Relaxed structures: Sc3ZrSb2

One point defect at a time was put into Sc3ZrSb2: Sb-on-Sc antisite (5-fold site); Sc-on-Zr antisite; Zr-on-Sb antisite. The perfect cell has 24 atoms. Its lattice was held, and the atoms relaxed.

Sc3ZrSb2 (P-4m2), relaxed in PBEsol (Quantum ESPRESSO):
{"group": "P-4m2", "cell": {"a": 4.17, "c": 7.736}, "sites": [["Sb", "2g", 0, 0.5, 0.7207], ["Sc", "1a", 0, 0, 0], ["Sc", "2g", 0, 0.5, 0.3439], ["Zr", "1b", 0.5, 0.5, 0]]}

A neutral Sb-on-Sc antisite (5-fold site) in Sc3ZrSb2 (P-4m2), 24-atom cell, relaxed in r2SCAN (VASP):
24
Lattice="0 8.4806 0 -8.4806 0 0 4.2403 4.2403 7.7898" pbc="T T T"
Sc -4.24 0.014 0.016
Zr -6.345 2.12 0.029
Zr -2.136 2.12 0.029
Sc -4.24 4.227 0.016
Sc 0 4.288 0.02
Zr -6.342 6.36 0.043
Zr -2.138 6.36 0.043
Sc 0 8.433 0.02
Sb 0 2.12 2.145
Sb -6.282 4.315 2.199
Sb -2.198 4.315 2.199
Sb -6.282 8.406 2.199
Sb -2.198 8.406 2.199
Sc -4.24 2.12 2.658
Sc -4.24 6.36 2.708
Sc 0 6.36 2.657
Sc -2.121 4.255 5.157
Sc 2.121 4.255 5.157
Sc -2.121 8.465 5.157
Sc 2.121 8.465 5.157
Sb -4.24 6.36 5.645
Sb 0 6.36 5.598
Sb -4.24 10.601 5.599
Sb 0 10.601 5.669

A neutral Sb-on-Sc antisite (5-fold site) in Sc3ZrSb2 (P-4m2), 24-atom cell, relaxed in PBEsol (Quantum ESPRESSO):
24
Lattice="0 8.341 0 -8.341 0 0 4.1705 4.1705 7.7363" pbc="T T T"
Sc -4.17 0.02 0.001
Zr -6.259 2.085 0.029
Zr -2.082 2.085 0.029
Sc -4.17 4.151 0.001
Sc 0 4.202 0.019
Zr -6.259 6.256 0.019
Zr -2.082 6.256 0.019
Sc 0 8.309 0.019
Sb -6.178 4.244 2.161
Sb -2.162 4.244 2.161
Sb -6.178 8.267 2.161
Sb -2.162 8.267 2.161
Sb 0 2.085 2.28
Sc -4.17 2.085 2.659
Sc -4.17 6.256 2.723
Sc 0 6.256 2.667
Sc -2.092 4.192 5.094
Sc 2.092 4.192 5.094
Sc -2.092 8.319 5.094
Sc 2.092 8.319 5.094
Sb -4.17 6.256 5.612
Sb 0 6.256 5.573
Sb -4.17 10.426 5.563
Sb 0 10.426 5.654

A neutral Sc-on-Zr antisite in Sc3ZrSb2 (P-4m2), 24-atom cell, relaxed in r2SCAN (VASP):
{"group": "I-4m2", "cell": {"a": 8.481, "c": 15.58}, "sites": [["Sb", "8i", 0, 0.249, 0.1404], ["Sb", "8i", 0, 0.2495, 0.6399], ["Sc", "2a", 0, 0, 0], ["Sc", "8g", 0.2498, 0.2498, 0], ["Sc", "8i", 0, 0.251, 0.3296], ["Sc", "8i", 0, 0.2518, 0.8286], ["Zr", "2b", 0, 0, 0.5], ["Zr", "4f", 0, 0.5, 0.5006]]}

A neutral Sc-on-Zr antisite in Sc3ZrSb2 (P-4m2), 24-atom cell, relaxed in PBEsol (Quantum ESPRESSO):
{"group": "I-4m2", "cell": {"a": 8.341, "c": 15.473}, "sites": [["Sb", "8i", 0, 0.2492, 0.1398], ["Sb", "8i", 0, 0.2495, 0.6395], ["Sc", "2a", 0, 0, 0], ["Sc", "8g", 0.2497, 0.2497, 0], ["Sc", "8i", 0, 0.251, 0.3283], ["Sc", "8i", 0, 0.2514, 0.8276], ["Zr", "2b", 0, 0, 0.5], ["Zr", "4f", 0, 0.5, 0.5005]]}

A neutral Zr-on-Sb antisite in Sc3ZrSb2 (P-4m2), 24-atom cell, relaxed in r2SCAN (VASP):
24
Lattice="0 8.4806 0 -8.4806 0 0 4.2403 4.2403 7.7898" pbc="T T T"
Zr -6.4 2.12 0.03
Zr -2.08 2.12 0.03
Sc 0 4.283 0.025
Sc 0 8.438 0.025
Sb -6.334 4.266 2.171
Sb -2.146 4.266 2.171
Sb -6.334 8.455 2.171
Sb -2.146 8.455 2.171
Sc -4.24 2.12 2.678
Sc 0 2.12 2.669
Sc -4.24 6.36 2.696
Sc 0 6.36 2.679
Sc -2.118 4.225 5.146
Sc 2.118 4.225 5.146
Sc -2.118 8.496 5.146
Sc 2.118 8.496 5.146
Sb -4.24 6.36 5.638
Sb 0 6.36 5.625
Sb -4.24 10.601 5.61
Zr 0 10.601 5.644
Sc 0 4.269 7.743
Sc 0 8.452 7.743
Zr -2.061 10.601 7.687
Zr 2.061 10.601 7.687

A neutral Zr-on-Sb antisite in Sc3ZrSb2 (P-4m2), 24-atom cell, relaxed in PBEsol (Quantum ESPRESSO):
24
Lattice="0 8.341 0 -8.341 0 0 4.1705 4.1705 7.7363" pbc="T T T"
Zr -6.28 2.085 0.031
Zr -2.061 2.085 0.031
Sc 0 4.21 0.029
Sc 0 8.301 0.029
Sb -6.231 4.196 2.151
Sb -2.11 4.196 2.151
Sb -6.231 8.315 2.151
Sb -2.11 8.315 2.151
Sc -4.17 2.085 2.67
Sc 0 2.085 2.666
Sc -4.17 6.256 2.701
Sc 0 6.256 2.671
Sc -2.089 4.166 5.092
Sc 2.089 4.166 5.092
Sc -2.089 8.346 5.092
Sc 2.089 8.346 5.092
Sb -4.17 6.256 5.613
Sb 0 6.256 5.586
Sb -4.17 10.426 5.574
Zr 0 10.426 5.591
Zr -2.03 10.426 7.642
Zr 2.03 10.426 7.642
Sc 0 4.186 7.692
Sc 0 8.325 7.692
